Monoclinic ZrBr2I2 from first principles

The starting structure is a calculated one, made by putting other elements into a structure from the Materials Project or the Crystallography Open Database and relaxing it with the learned potential PET-OMat.

HSE06+D3: hybrid DFT (VASP), gave the structure
r2SCAN+D3(BJ): meta-GGA DFT (VASP), relaxed for itself
PET-OMat-S+D3(BJ): machine-learned potential, relaxed for itself
GLLB-SC: DFT with a model potential (GPAW), at the HSE06+D3 geometry

Computing times, on virtual CPUs of a shared Intel Xeon server
Method | k-points | One run
HSE06+D3 (VASP) | 3×3×3 | not given
r2SCAN+D3(BJ) (VASP) | 4×4×4 | not given
GLLB-SC (GPAW) | 4×4×4 | 4.6 min on 2 CPUs
TASK (GPAW) | 4×4×4 | 3.8 min on 6 CPUs
r2SCAN0 (VASP) | 2×2×2 | not given
PET-OMat-S+D3(BJ) | n/a | under 1 s on 1 CPU
One run is the wall time to compute the 10-atom cell from scratch, at fixed geometry with those k-points, plus any analysis of its bands, orbitals and charges, which differs between methods. Semilocal runs correct the energies, forces and stresses of HSE06+D3 (VASP) for a coarse k-mesh, and a single run's time leaves them out.

Spin-orbit coupling is left out of the properties listed below, though the crystal holds I. The formation energy's elemental references include the Br2 molecule and the I2 molecule. HSE06+D3 (VASP): In tests on layered crystals, this functional mostly had a layer's own lattice within 1%, but put the layers 2 to 3% too far apart. The HSE06+D3 k-mesh is coarse, which can put its gap about 0.05 eV off.

Monoclinic, C2/c (No. 15), with a = 13.561 Å, b = 8.170 Å, c = 7.087 Å, β = 91.1°
Br 8f (0.1203, 0.360, 0.391)
Zr 4e (0, 0.165, 1/4)
I 8f (0.3813, 0.385, 0.077)

Zr has 2 Br at 2.48 and 4 I at 2.87 to 3.04 Å.

Band gap (eV): HSE06+D3 gives 3.20, r2SCAN+D3(BJ) gives 2.38, GLLB-SC gives 3.75
Formation energy (eV/atom): r2SCAN+D3(BJ) gives −1.590, PET-OMat-S+D3(BJ) gives −1.477
Volume per atom (Å³): HSE06+D3 gives 39.25, r2SCAN+D3(BJ) gives 36.82, PET-OMat-S+D3(BJ) gives 36.06
Bulk modulus (GPa): PET-OMat-S+D3(BJ) gives 11
Harmonic-mean hole mass (m_e): r2SCAN+D3(BJ) gives 0.76

In HSE06+D3 the gap is indirect; the valence edge is mainly I p.

At 0 K, PET-OMat-S+D3(BJ) finds no imaginary vibration in a supercell of 80 atoms.